Relaxed structures: SnCdTe2

Films of SnCdTe2 with (11-20) faces were cut to different thicknesses. Each has the bulk's composition, and bare surfaces. Indices refer to the conventional cell of the ordered crystal (R-3m). On the cubic axes of the simpler crystal in which Cd and Sn aren't told apart, (11-20) is of the type {110}. The in-plane lattice was held at the bulk's, and all atoms relaxed.

SnCdTe2 (R-3m), relaxed in LDA:
{"group": "R-3m", "cell": {"a": 4.318, "c": 20.832}, "sites": [["Cd", "3b", 0, 0, 0.5], ["Sn", "3a", 0, 0, 0], ["Te", "6c", 0, 0, 0.2455]]}

The (11-20) surface of SnCdTe2 (R-3m), 4.3 Å film, relaxed in LDA:
8
Lattice="7.3779 0.0001 0 -2.5269 7.0387 0 0 0 15.1589" pbc="T T F"
Te 1.284 1.414 6.359
Te 3.567 5.625 6.359
Sn -1.263 3.519 6.653
Cd 3.689 0 7.429
Cd 2.426 3.519 7.73
Sn 0 0 8.506
Te 4.83 2.106 8.8
Te 0.021 4.933 8.8

The (11-20) surface of SnCdTe2 (R-3m), 6.5 Å film, relaxed in LDA:
12
Lattice="7.3779 0.0001 0 -2.5269 7.0387 0 0 0 17.3179" pbc="T T F"
Sn -1.263 3.519 6.424
Te 1.462 1.696 6.554
Te 3.389 5.343 6.554
Cd 3.689 0 6.849
Sn 0 0 8.659
Te 5.056 1.946 8.659
Cd 2.426 3.519 8.659
Te -0.205 5.093 8.659
Cd 3.689 0 10.469
Te 1.462 1.696 10.764
Te 3.389 5.343 10.764
Sn -1.263 3.519 10.893

The (11-20) surface of SnCdTe2 (R-3m), 8.6 Å film, relaxed in LDA:
16
Lattice="7.3779 0.0001 0 -2.5269 7.0387 0 0 0 19.4768" pbc="T T F"
Te 1.363 1.58 6.223
Te 3.488 5.459 6.223
Sn -1.263 3.519 6.674
Cd 3.689 0 6.981
Cd 2.426 3.519 7.948
Sn 0 0 8.288
Te 4.835 1.897 8.709
Te 0.016 5.142 8.709
Te 1.28 1.622 10.767
Te 3.572 5.417 10.767
Sn -1.263 3.519 11.189
Cd 3.689 0 11.529
Cd 2.426 3.519 12.495
Sn 0 0 12.803
Te 4.751 1.94 13.254
Te 0.1 5.099 13.254
